Relaxed structures: Li3PS4

Biaxial strain was applied to Li3PS4 in the (110) plane. Positive strain is tensile. Indices refer to the conventional cell of the ordered crystal (I-42m). The atoms and the rest of the lattice relaxed, so that the only stress is the imposed one.

Li3PS4 (I-42m), relaxed in PBE (Quantum ESPRESSO):
{"group": "I-42m", "cell": {"a": 5.582, "c": 10.196}, "sites": [["Li", "2b", 0, 0, 0.5], ["Li", "4d", 0, 0.5, 0.25], ["P", "2a", 0, 0, 0], ["S", "8i", 0.2137, 0.2137, 0.1172]]}

Li3PS4 (I-42m), -0.75% biaxial strain in the (110) plane, relaxed in PBE (Quantum ESPRESSO):
{"group": "Fmm2", "cell": {"a": 7.837, "b": 7.956, "c": 10.115}, "sites": [["Li", "4a", 0, 0, 0.5011], ["Li", "8b", 0.25, 0.25, 0.251], ["P", "4a", 0, 0, 0.9999], ["S", "8c", 0, 0.2127, 0.117], ["S", "8d", 0.215, 0, 0.8815]]}

Li3PS4 (I-42m), +0.75% biaxial strain in the (110) plane, relaxed in PBE (Quantum ESPRESSO):
{"group": "Fmm2", "cell": {"a": 7.841, "b": 7.956, "c": 10.268}, "sites": [["Li", "4a", 0, 0, 0.4991], ["Li", "8b", 0.25, 0.25, 0.249], ["P", "4a", 0, 0, 0.0001], ["S", "8c", 0, 0.2124, 0.884], ["S", "8d", 0.2146, 0, 0.1174]]}

Li3PS4 (I-42m), +1.5% biaxial strain in the (110) plane, relaxed in PBE (Quantum ESPRESSO):
{"group": "Fmm2", "cell": {"a": 7.789, "b": 8.015, "c": 10.344}, "sites": [["Li", "4a", 0, 0, 0.5017], ["Li", "8b", 0.25, 0.25, 0.2519], ["P", "4a", 0, 0, 0.9998], ["S", "8c", 0, 0.2111, 0.1149], ["S", "8d", 0.2155, 0, 0.8825]]}

Li3PS4 (I-42m), +1.5% biaxial strain in the (110) plane, other dimensions held, relaxed in PBE (Quantum ESPRESSO):
{"group": "Fmm2", "cell": {"a": 7.896, "b": 8.015, "c": 10.344}, "sites": [["Li", "4a", 0, 0, 0.5007], ["Li", "8b", 0.25, 0.25, 0.251], ["P", "4a", 0, 0, 0.9999], ["S", "8c", 0, 0.2111, 0.1155], ["S", "8d", 0.2134, 0, 0.8832]]}
